Relaxed structures: ZrCuSn2

In ZrCuSn2, every Sn atom was replaced by Al, Si or Pb. Each began in the structure of ZrCuSn2, and the atoms and the lattice relaxed within its symmetry.

ZrCuSn2 (P4/nmm), relaxed in PBE (GPAW):
{"group": "P4/nmm", "origin": 2, "cell": {"a": 4.186, "c": 9.291}, "sites": [["Cu", "2a", 0.25, 0.75, 0], ["Sn", "2b", 0.25, 0.75, 0.5], ["Sn", "2c", 0.25, 0.25, 0.1753], ["Zr", "2c", 0.25, 0.25, 0.7508]]}

ZrCuAl2 (P4/nmm), relaxed in PBE (GPAW):
{"group": "P4/nmm", "origin": 2, "cell": {"a": 4.036, "c": 8.263}, "sites": [["Al", "2b", 0.25, 0.75, 0.5], ["Al", "2c", 0.25, 0.25, 0.2113], ["Cu", "2a", 0.25, 0.75, 0], ["Zr", "2c", 0.25, 0.25, 0.7712]]}

ZrCuPb2 (P4/nmm), relaxed in PBE (GPAW):
{"group": "P4/nmm", "origin": 2, "cell": {"a": 4.383, "c": 9.22}, "sites": [["Cu", "2a", 0.25, 0.75, 0], ["Pb", "2b", 0.25, 0.75, 0.5], ["Pb", "2c", 0.25, 0.25, 0.1795], ["Zr", "2c", 0.25, 0.25, 0.769]]}

ZrCuPb2 (P4/nmm), held on the lattice of ZrCuSn2, relaxed in PBEsol (VASP):
{"group": "P4/nmm", "origin": 2, "cell": {"a": 4.134, "c": 9.148}, "sites": [["Cu", "2a", 0.25, 0.75, 0], ["Pb", "2b", 0.25, 0.75, 0.5], ["Pb", "2c", 0.25, 0.25, 0.1803], ["Zr", "2c", 0.25, 0.25, 0.7595]]}

ZrCuPb2 (P4/nmm), held on the lattice of ZrCuSn2, relaxed in PBE (GPAW):
{"group": "P4/nmm", "origin": 2, "cell": {"a": 4.186, "c": 9.292}, "sites": [["Cu", "2a", 0.25, 0.75, 0], ["Pb", "2b", 0.25, 0.75, 0.5], ["Pb", "2c", 0.25, 0.25, 0.1813], ["Zr", "2c", 0.25, 0.25, 0.7589]]}
